Relaxed structures: Ti2Sn

In Ti2Sn, one Sn atom in 12 was replaced by Ga, In or Sb. All runs used one cell of 36 atoms, in which the atoms and the lattice relaxed.

Ti2Sn (Cmcm), relaxed in r2SCAN+D3(BJ)-ATM:
{"group": "Cmcm", "cell": {"a": 3.59, "b": 13.718, "c": 4.399}, "sites": [["Sn", "4c", 0, 0.4003, 0.25], ["Ti", "4c", 0, 0.0762, 0.25], ["Ti", "4c", 0, 0.261, 0.75]]}

Ga substituting for Sn in Ti2Sn (Cmcm), 1 in 12, relaxed in r2SCAN:
{"group": "Imm2", "cell": {"a": 8.772, "b": 10.822, "c": 13.749}, "sites": [["Ga", "2b", 0, 0.5, 0.7292], ["Sn", "2a", 0, 0, 0.2247], ["Sn", "4c", 0.2477, 0.5, 0.525], ["Sn", "4d", 0, 0.1657, 0.7244], ["Sn", "4d", 0, 0.3273, 0.2238], ["Sn", "8e", 0.2494, 0.3334, 0.0256], ["Ti", "2a", 0, 0, 0.5498], ["Ti", "2a", 0, 0, 0.8865], ["Ti", "2b", 0, 0.5, 0.0492], ["Ti", "2b", 0, 0.5, 0.382], ["Ti", "4c", 0.2468, 0.5, 0.2017], ["Ti", "4c", 0.2469, 0.5, 0.8627], ["Ti", "4d", 0, 0.1648, 0.0482], ["Ti", "4d", 0, 0.165, 0.3873], ["Ti", "4d", 0, 0.3337, 0.5492], ["Ti", "4d", 0, 0.3352, 0.8825], ["Ti", "8e", 0.2416, 0.3395, 0.7023], ["Ti", "8e", 0.2498, 0.1671, 0.8644]]}

Ga substituting for Sn in Ti2Sn (Cmcm), 1 in 12, relaxed in PBEsol:
{"group": "Imm2", "cell": {"a": 8.778, "b": 10.606, "c": 13.645}, "sites": [["Ga", "2b", 0, 0.5, 0.479], ["Sn", "2a", 0, 0, 0.9747], ["Sn", "4c", 0.2482, 0.5, 0.2749], ["Sn", "4d", 0, 0.1656, 0.4745], ["Sn", "4d", 0, 0.3279, 0.9738], ["Sn", "8e", 0.2495, 0.333, 0.7755], ["Ti", "2a", 0, 0, 0.2998], ["Ti", "2a", 0, 0, 0.6373], ["Ti", "2b", 0, 0.5, 0.1338], ["Ti", "2b", 0, 0.5, 0.7992], ["Ti", "4c", 0.247, 0.5, 0.6121], ["Ti", "4c", 0.247, 0.5, 0.9511], ["Ti", "4d", 0, 0.165, 0.7985], ["Ti", "4d", 0, 0.1655, 0.138], ["Ti", "4d", 0, 0.3344, 0.3], ["Ti", "4d", 0, 0.3353, 0.6337], ["Ti", "8e", 0.2421, 0.3389, 0.4519], ["Ti", "8e", 0.2498, 0.1669, 0.6132]]}

Ga substituting for Sn in Ti2Sn (Cmcm), 1 in 12, relaxed in HSE06 (doubtful: it relaxed to a cell whose proportions differ from the given one's by over 8%):
{"group": "Imm2", "cell": {"a": 8.392, "b": 11.763, "c": 13.122}, "sites": [["Ga", "2b", 0, 0.5, 0.7207], ["Sn", "2a", 0, 0, 0.2189], ["Sn", "4c", 0.242, 0.5, 0.5334], ["Sn", "4d", 0, 0.164, 0.7199], ["Sn", "4d", 0, 0.3295, 0.219], ["Sn", "8e", 0.2481, 0.3342, 0.0303], ["Ti", "2a", 0, 0, 0.5432], ["Ti", "2a", 0, 0, 0.8795], ["Ti", "2b", 0, 0.5, 0.0423], ["Ti", "2b", 0, 0.5, 0.3731], ["Ti", "4c", 0.2452, 0.5, 0.8716], ["Ti", "4c", 0.2475, 0.5, 0.208], ["Ti", "4d", 0, 0.1626, 0.043], ["Ti", "4d", 0, 0.1645, 0.3755], ["Ti", "4d", 0, 0.3292, 0.5416], ["Ti", "4d", 0, 0.3356, 0.8701], ["Ti", "8e", 0.2419, 0.3384, 0.7084], ["Ti", "8e", 0.2496, 0.1664, 0.8758]]}

In substituting for Sn in Ti2Sn (Cmcm), 1 in 12, relaxed in r2SCAN:
{"group": "Imm2", "cell": {"a": 8.827, "b": 10.842, "c": 13.771}, "sites": [["In", "2b", 0, 0.5, 0.4732], ["Sn", "2a", 0, 0, 0.9754], ["Sn", "4c", 0.2485, 0.5, 0.2765], ["Sn", "4d", 0, 0.1678, 0.4745], ["Sn", "4d", 0, 0.3347, 0.9745], ["Sn", "8e", 0.2494, 0.3325, 0.7752], ["Ti", "2a", 0, 0, 0.2978], ["Ti", "2a", 0, 0, 0.6363], ["Ti", "2b", 0, 0.5, 0.1363], ["Ti", "2b", 0, 0.5, 0.7976], ["Ti", "4c", 0.2485, 0, 0.1157], ["Ti", "4c", 0.2488, 0, 0.4505], ["Ti", "4d", 0, 0.1657, 0.799], ["Ti", "4d", 0, 0.1681, 0.1356], ["Ti", "4d", 0, 0.3323, 0.2973], ["Ti", "4d", 0, 0.333, 0.6353], ["Ti", "8e", 0.2485, 0.1673, 0.9523], ["Ti", "8e", 0.2497, 0.1657, 0.614]]}

In substituting for Sn in Ti2Sn (Cmcm), 1 in 12, relaxed in PBEsol:
{"group": "Imm2", "cell": {"a": 8.834, "b": 10.621, "c": 13.668}, "sites": [["In", "2b", 0, 0.5, 0.7233], ["Sn", "2a", 0, 0, 0.2253], ["Sn", "4c", 0.2488, 0.5, 0.5261], ["Sn", "4d", 0, 0.1683, 0.7246], ["Sn", "4d", 0, 0.3346, 0.2246], ["Sn", "8e", 0.2496, 0.3329, 0.0252], ["Ti", "2a", 0, 0, 0.5486], ["Ti", "2a", 0, 0, 0.8868], ["Ti", "2b", 0, 0.5, 0.0484], ["Ti", "2b", 0, 0.5, 0.3871], ["Ti", "4c", 0.2487, 0, 0.7006], ["Ti", "4c", 0.2488, 0, 0.3643], ["Ti", "4d", 0, 0.1661, 0.0492], ["Ti", "4d", 0, 0.1677, 0.3867], ["Ti", "4d", 0, 0.3323, 0.5475], ["Ti", "4d", 0, 0.3334, 0.8867], ["Ti", "8e", 0.2484, 0.1671, 0.2016], ["Ti", "8e", 0.2498, 0.1661, 0.8631]]}

In substituting for Sn in Ti2Sn (Cmcm), 1 in 12, relaxed in HSE06 (doubtful: it relaxed to a cell whose proportions differ from the given one's by over 8%):
{"group": "Imm2", "cell": {"a": 8.428, "b": 11.802, "c": 13.146}, "sites": [["In", "2b", 0, 0.5, 0.7155], ["Sn", "2a", 0, 0, 0.2195], ["Sn", "4c", 0.2449, 0.5, 0.533], ["Sn", "4d", 0, 0.1653, 0.7198], ["Sn", "4d", 0, 0.333, 0.2194], ["Sn", "8e", 0.2482, 0.3339, 0.0305], ["Ti", "2a", 0, 0, 0.5429], ["Ti", "2a", 0, 0, 0.878], ["Ti", "2b", 0, 0.5, 0.0412], ["Ti", "2b", 0, 0.5, 0.3748], ["Ti", "4c", 0.2487, 0.5, 0.2075], ["Ti", "4c", 0.2496, 0.5, 0.8743], ["Ti", "4d", 0, 0.1647, 0.042], ["Ti", "4d", 0, 0.1659, 0.3756], ["Ti", "4d", 0, 0.3283, 0.5399], ["Ti", "4d", 0, 0.3336, 0.8733], ["Ti", "8e", 0.2496, 0.3339, 0.3758], ["Ti", "8e", 0.2499, 0.3325, 0.7083]]}

Sb substituting for Sn in Ti2Sn (Cmcm), 1 in 12, relaxed in r2SCAN:
{"group": "Imm2", "cell": {"a": 8.851, "b": 10.749, "c": 13.837}, "sites": [["Sb", "2a", 0, 0, 0.2724], ["Sn", "2b", 0, 0.5, 0.7749], ["Sn", "4c", 0.2491, 0.5, 0.9762], ["Sn", "4d", 0, 0.1677, 0.7743], ["Sn", "4d", 0, 0.3349, 0.2743], ["Sn", "8e", 0.2496, 0.3335, 0.4756], ["Ti", "2a", 0, 0, 0.6132], ["Ti", "2a", 0, 0, 0.9504], ["Ti", "2b", 0, 0.5, 0.1126], ["Ti", "2b", 0, 0.5, 0.4506], ["Ti", "4c", 0.2488, 0, 0.7993], ["Ti", "4c", 0.2491, 0, 0.1377], ["Ti", "4d", 0, 0.1657, 0.4493], ["Ti", "4d", 0, 0.1665, 0.1131], ["Ti", "4d", 0, 0.3329, 0.9505], ["Ti", "4d", 0, 0.3343, 0.6132], ["Ti", "8e", 0.2483, 0.1662, 0.2998], ["Ti", "8e", 0.2499, 0.167, 0.637]]}

Sb substituting for Sn in Ti2Sn (Cmcm), 1 in 12, relaxed in PBEsol:
{"group": "Imm2", "cell": {"a": 8.86, "b": 10.549, "c": 13.707}, "sites": [["Sb", "2b", 0, 0.5, 0.4771], ["Sn", "2a", 0, 0, 0.975], ["Sn", "4c", 0.2492, 0, 0.7741], ["Sn", "4d", 0, 0.165, 0.4755], ["Sn", "4d", 0, 0.3322, 0.9755], ["Sn", "8e", 0.2497, 0.1666, 0.2745], ["Ti", "2a", 0, 0, 0.2995], ["Ti", "2a", 0, 0, 0.6383], ["Ti", "2b", 0, 0.5, 0.1377], ["Ti", "2b", 0, 0.5, 0.7997], ["Ti", "4c", 0.2487, 0.5, 0.9505], ["Ti", "4c", 0.2491, 0.5, 0.6115], ["Ti", "4d", 0, 0.1658, 0.1377], ["Ti", "4d", 0, 0.167, 0.7996], ["Ti", "4d", 0, 0.3334, 0.6376], ["Ti", "4d", 0, 0.3343, 0.301], ["Ti", "8e", 0.2483, 0.3339, 0.4501], ["Ti", "8e", 0.2499, 0.3331, 0.1121]]}

Sb substituting for Sn in Ti2Sn (Cmcm), 1 in 12, relaxed in r2SCAN+D3(BJ)-ATM:
{"group": "Imm2", "cell": {"a": 8.806, "b": 10.741, "c": 13.731}, "sites": [["Sb", "2b", 0, 0.5, 0.477], ["Sn", "2a", 0, 0, 0.9745], ["Sn", "4c", 0.2489, 0, 0.7743], ["Sn", "4d", 0, 0.1654, 0.4751], ["Sn", "4d", 0, 0.3322, 0.9751], ["Sn", "8e", 0.2496, 0.1664, 0.275], ["Ti", "2a", 0, 0, 0.2993], ["Ti", "2a", 0, 0, 0.6364], ["Ti", "2b", 0, 0.5, 0.1361], ["Ti", "2b", 0, 0.5, 0.7995], ["Ti", "4c", 0.2489, 0.5, 0.9513], ["Ti", "4c", 0.2491, 0.5, 0.6128], ["Ti", "4d", 0, 0.1656, 0.1363], ["Ti", "4d", 0, 0.1672, 0.7991], ["Ti", "4d", 0, 0.3336, 0.6364], ["Ti", "4d", 0, 0.3343, 0.3003], ["Ti", "8e", 0.2485, 0.3339, 0.4503], ["Ti", "8e", 0.2499, 0.3329, 0.1136]]}

Sb substituting for Sn in Ti2Sn (Cmcm), 1 in 12, relaxed in HSE06:
{"group": "Imm2", "cell": {"a": 8.739, "b": 10.84, "c": 13.738}, "sites": [["Sb", "2b", 0, 0.5, 0.7267], ["Sn", "2a", 0, 0, 0.2241], ["Sn", "4c", 0.2492, 0, 0.0247], ["Sn", "4d", 0, 0.1653, 0.725], ["Sn", "4d", 0, 0.332, 0.225], ["Sn", "8e", 0.2497, 0.1661, 0.5252], ["Ti", "2a", 0, 0, 0.5484], ["Ti", "2a", 0, 0, 0.8868], ["Ti", "2b", 0, 0.5, 0.0489], ["Ti", "2b", 0, 0.5, 0.3859], ["Ti", "4c", 0.2486, 0.5, 0.8624], ["Ti", "4c", 0.2486, 0.5, 0.2023], ["Ti", "4d", 0, 0.1648, 0.3861], ["Ti", "4d", 0, 0.167, 0.0481], ["Ti", "4d", 0, 0.3341, 0.8861], ["Ti", "4d", 0, 0.3342, 0.5494], ["Ti", "8e", 0.2482, 0.3341, 0.7011], ["Ti", "8e", 0.2497, 0.3329, 0.3639]]}
